Crystal record: W2TaSi3 (Cm)

This crystal was derived from W2GeSi3 (Cm; itself made from WSi2 by substitution) by replacing Ge by Ta.

VASP relaxed the cell in r2SCAN, with PBE PAW potentials (Si, Ta_pv, W_sv), a 500 eV cutoff, Gaussian smearing of 0.1 eV. A copy was also relaxed with PBEsol (VASP) and the machine-learned potential PET-OMAD-S.

Computing times, on virtual CPUs of a shared Intel Xeon server
Method | k-points | One run
r2SCAN (VASP) | 12×12×6 | 3.5 min on 4 CPUs
PBEsol (VASP) | 12×12×6 | 2.3 min on 2 CPUs
PET-OMAD-S | n/a | under 1 s on 1 CPU
One run is the wall time to compute the 6-atom cell from scratch, at fixed geometry with those k-points, plus any analysis of its bands, orbitals and charges, which differs between methods.

The density of states is a broadened average over interpolated bands, and can be 20% or more from the value at the Fermi level itself.

Monoclinic, Cm (No. 8), with a = 9.028 Å, b = 3.311 Å, c = 6.138 Å, β = 104.0°
Si 2a (0.616, 0, 0.761), 2a (0.679, 0, 0.358), 2a (0.353, 0, 0.159)
Ta 2a (0.321, 0, 0.732)
W 2a (0.050, 0, 0.025), 2a (0.980, 0, 0.466)

At 0 K, PET-OMAD-S finds no imaginary vibration in a supercell of 48 atoms.

Formation energy (eV/atom): r2SCAN gives −0.231, PBEsol gives −0.321, PET-OMAD-S gives −0.319
Volume per atom (Å³): r2SCAN gives 14.84, PBEsol gives 14.68, PET-OMAD-S gives 14.67
Bulk modulus (GPa): PET-OMAD-S gives 215
Density of states at E_F (states/eV per atom): r2SCAN gives 0.44, PBEsol gives 0.48

It has no band gap in r2SCAN, and the states at the Fermi level are mainly W d and Ta d.